Relaxed structures: Pt2In3

In Pt2In3, one Pt atom in 18 was replaced by Pd or Au. All runs used one cell of 45 atoms, in which the atoms and the lattice relaxed.

Pd substituting for Pt in Pt2In3 (P-3m1), 1 in 18, relaxed in r2SCAN:
{"group": "R3m", "cell": {"a": 13.738, "c": 16.628}, "sites": [["In", "3a", 0, 0, 0.2278], ["In", "3a", 0, 0, 0.561], ["In", "3a", 0, 0, 0.8956], ["In", "9b", 0.1108, 0.2217, 0.9948], ["In", "9b", 0.111, 0.222, 0.6615], ["In", "9b", 0.1111, 0.5556, 0.9946], ["In", "9b", 0.2219, 0.4439, 0.7784], ["In", "9b", 0.2221, 0.4442, 0.1109], ["In", "9b", 0.2222, 0.4444, 0.4446], ["In", "18c", 0.0002, 0.3334, 0.2271], ["Pd", "3a", 0, 0, 0.0595], ["Pt", "3a", 0, 0, 0.3907], ["Pt", "3a", 0, 0, 0.7244], ["Pt", "9b", 0.1104, 0.2208, 0.1643], ["Pt", "9b", 0.1109, 0.2218, 0.4983], ["Pt", "9b", 0.1109, 0.2219, 0.8318], ["Pt", "18c", 0.0002, 0.3334, 0.3901]]}

Pd substituting for Pt in Pt2In3 (P-3m1), 1 in 18, relaxed in PBEsol:
{"group": "R3m", "cell": {"a": 13.67, "c": 16.532}, "sites": [["In", "3a", 0, 0, 0.2281], ["In", "3a", 0, 0, 0.5627], ["In", "3a", 0, 0, 0.8948], ["In", "9b", 0.1108, 0.2216, 0.661], ["In", "9b", 0.111, 0.222, 0.3277], ["In", "9b", 0.1111, 0.5555, 0.6608], ["In", "9b", 0.2221, 0.4441, 0.4449], ["In", "9b", 0.2221, 0.4442, 0.7776], ["In", "9b", 0.2222, 0.4444, 0.1112], ["In", "18c", 0, 0.3335, 0.5609], ["Pd", "3a", 0, 0, 0.727], ["Pt", "3a", 0, 0, 0.0583], ["Pt", "3a", 0, 0, 0.3921], ["Pt", "9b", 0.1105, 0.2209, 0.8301], ["Pt", "9b", 0.1109, 0.2218, 0.164], ["Pt", "9b", 0.111, 0.2219, 0.4975], ["Pt", "18c", 0.0002, 0.3334, 0.0578]]}

Pd substituting for Pt in Pt2In3 (P-3m1), 1 in 18, relaxed in HISS:
{"group": "R3m", "cell": {"a": 13.681, "c": 16.503}, "sites": [["In", "3a", 0, 0, 0.2284], ["In", "3a", 0, 0, 0.5616], ["In", "3a", 0, 0, 0.8959], ["In", "9b", 0.1111, 0.2221, 0.6608], ["In", "9b", 0.1111, 0.2221, 0.9941], ["In", "9b", 0.1111, 0.5555, 0.9938], ["In", "9b", 0.222, 0.444, 0.7788], ["In", "9b", 0.2222, 0.4443, 0.1109], ["In", "9b", 0.2222, 0.4444, 0.4444], ["In", "18c", 0.0002, 0.3335, 0.2279], ["Pd", "3a", 0, 0, 0.0605], ["Pt", "3a", 0, 0, 0.3922], ["Pt", "3a", 0, 0, 0.7255], ["Pt", "9b", 0.1106, 0.2211, 0.1629], ["Pt", "9b", 0.1109, 0.2217, 0.8302], ["Pt", "9b", 0.111, 0.222, 0.4967], ["Pt", "18c", 0, 0.3333, 0.7251]]}

Pd substituting for Pt in Pt2In3 (P-3m1), 1 in 18, relaxed in HSE06:
{"group": "R3m", "cell": {"a": 13.746, "c": 16.573}, "sites": [["In", "3a", 0, 0, 0.2283], ["In", "3a", 0, 0, 0.5615], ["In", "3a", 0, 0, 0.8959], ["In", "9b", 0.111, 0.222, 0.9942], ["In", "9b", 0.111, 0.2221, 0.6609], ["In", "9b", 0.1111, 0.5555, 0.9939], ["In", "9b", 0.222, 0.444, 0.7787], ["In", "9b", 0.2222, 0.4443, 0.1109], ["In", "9b", 0.2222, 0.4444, 0.4444], ["In", "18c", 0.0002, 0.3334, 0.2278], ["Pd", "3a", 0, 0, 0.0604], ["Pt", "3a", 0, 0, 0.392], ["Pt", "3a", 0, 0, 0.7255], ["Pt", "9b", 0.1105, 0.221, 0.163], ["Pt", "9b", 0.1109, 0.2217, 0.8304], ["Pt", "9b", 0.111, 0.2219, 0.4969], ["Pt", "18c", 0.0001, 0.3334, 0.3916]]}

Au substituting for Pt in Pt2In3 (P-3m1), 1 in 18, relaxed in r2SCAN:
{"group": "R3m", "cell": {"a": 13.768, "c": 16.64}, "sites": [["Au", "3a", 0, 0, 0.0545], ["In", "3a", 0, 0, 0.2289], ["In", "3a", 0, 0, 0.5604], ["In", "3a", 0, 0, 0.8913], ["In", "9b", 0.1046, 0.5523, 0.6611], ["In", "9b", 0.111, 0.222, 0.662], ["In", "9b", 0.111, 0.5555, 0.9949], ["In", "9b", 0.2205, 0.441, 0.7811], ["In", "9b", 0.2218, 0.1109, 0.4451], ["In", "9b", 0.222, 0.444, 0.4439], ["In", "18c", 0, 0.332, 0.5601], ["Pt", "3a", 0, 0, 0.3913], ["Pt", "3a", 0, 0, 0.7224], ["Pt", "9b", 0.11, 0.22, 0.8323], ["Pt", "9b", 0.1101, 0.2201, 0.1643], ["Pt", "9b", 0.111, 0.222, 0.4987], ["Pt", "18c", 0, 0.3335, 0.0568]]}

Au substituting for Pt in Pt2In3 (P-3m1), 1 in 18, relaxed in PBEsol:
{"group": "R3m", "cell": {"a": 13.705, "c": 16.544}, "sites": [["Au", "3a", 0, 0, 0.7226], ["In", "3a", 0, 0, 0.2276], ["In", "3a", 0, 0, 0.5588], ["In", "3a", 0, 0, 0.8961], ["In", "9b", 0.1049, 0.5525, 0.3272], ["In", "9b", 0.111, 0.222, 0.3281], ["In", "9b", 0.111, 0.5555, 0.661], ["In", "9b", 0.2206, 0.4411, 0.4477], ["In", "9b", 0.2219, 0.111, 0.1117], ["In", "9b", 0.222, 0.444, 0.1105], ["In", "18c", 0.0001, 0.332, 0.2273], ["Pt", "3a", 0, 0, 0.059], ["Pt", "3a", 0, 0, 0.3901], ["Pt", "9b", 0.1099, 0.2198, 0.4979], ["Pt", "9b", 0.1101, 0.2203, 0.8301], ["Pt", "9b", 0.111, 0.2221, 0.1642], ["Pt", "18c", 0.0001, 0.3333, 0.0578]]}

Au substituting for Pt in Pt2In3 (P-3m1), 1 in 18, relaxed in HISS:
{"group": "R3m", "cell": {"a": 13.733, "c": 16.491}, "sites": [["Au", "3a", 0, 0, 0.057], ["In", "3a", 0, 0, 0.2299], ["In", "3a", 0, 0, 0.5613], ["In", "3a", 0, 0, 0.8924], ["In", "9b", 0.1043, 0.5522, 0.6601], ["In", "9b", 0.1109, 0.2219, 0.6614], ["In", "9b", 0.111, 0.5555, 0.994], ["In", "9b", 0.2203, 0.4407, 0.7812], ["In", "9b", 0.2216, 0.1108, 0.445], ["In", "9b", 0.2219, 0.4438, 0.4439], ["In", "18c", 0.0001, 0.3318, 0.5608], ["Pt", "3a", 0, 0, 0.393], ["Pt", "3a", 0, 0, 0.7244], ["Pt", "9b", 0.1099, 0.2198, 0.8303], ["Pt", "9b", 0.11, 0.22, 0.1624], ["Pt", "9b", 0.111, 0.2221, 0.4971], ["Pt", "18c", 0.0003, 0.3335, 0.0585]]}

Au substituting for Pt in Pt2In3 (P-3m1), 1 in 18, relaxed in HSE06:
{"group": "R3m", "cell": {"a": 13.793, "c": 16.556}, "sites": [["Au", "3a", 0, 0, 0.7233], ["In", "3a", 0, 0, 0.2277], ["In", "3a", 0, 0, 0.5588], ["In", "3a", 0, 0, 0.8964], ["In", "9b", 0.1044, 0.5522, 0.327], ["In", "9b", 0.1109, 0.2219, 0.3281], ["In", "9b", 0.111, 0.5555, 0.6608], ["In", "9b", 0.2203, 0.4407, 0.4479], ["In", "9b", 0.2217, 0.1108, 0.1117], ["In", "9b", 0.222, 0.4439, 0.1105], ["In", "18c", 0.0001, 0.3318, 0.2274], ["Pt", "3a", 0, 0, 0.0596], ["Pt", "3a", 0, 0, 0.3907], ["Pt", "9b", 0.1099, 0.2198, 0.4973], ["Pt", "9b", 0.11, 0.22, 0.8293], ["Pt", "9b", 0.1111, 0.2221, 0.1638], ["Pt", "18c", 0, 0.3331, 0.0583]]}
